Relaxed structures: MgTiO3

In MgTiO3, a fraction x of the Ti atoms was replaced by Si. Every composition used one cell of 10 atoms with 2 of these sites, and the atoms and the lattice relaxed.

Mg2TiSiO6 (R3), relaxed in PBEsol (VASP):
{"group": "R3", "cell": {"a": 4.922, "c": 13.562}, "sites": [["Mg", "3a", 0, 0, 0.3547], ["Mg", "3a", 0, 0, 0.638], ["O", "9b", 0.0037, 0.6229, 0.5786], ["O", "9b", 0.007, 0.2935, 0.7589], ["Si", "3a", 0, 0, 0.8473], ["Ti", "3a", 0, 0, 0.1472]]}

Mg2TiSiO6 (R3), relaxed in LDA (Quantum ESPRESSO):
{"group": "R3", "cell": {"a": 4.878, "c": 13.419}, "sites": [["Mg", "3a", 0, 0, 0.3544], ["Mg", "3a", 0, 0, 0.6383], ["O", "9b", 0.0037, 0.6232, 0.5788], ["O", "9b", 0.0059, 0.293, 0.7588], ["Si", "3a", 0, 0, 0.8475], ["Ti", "3a", 0, 0, 0.1469]]}
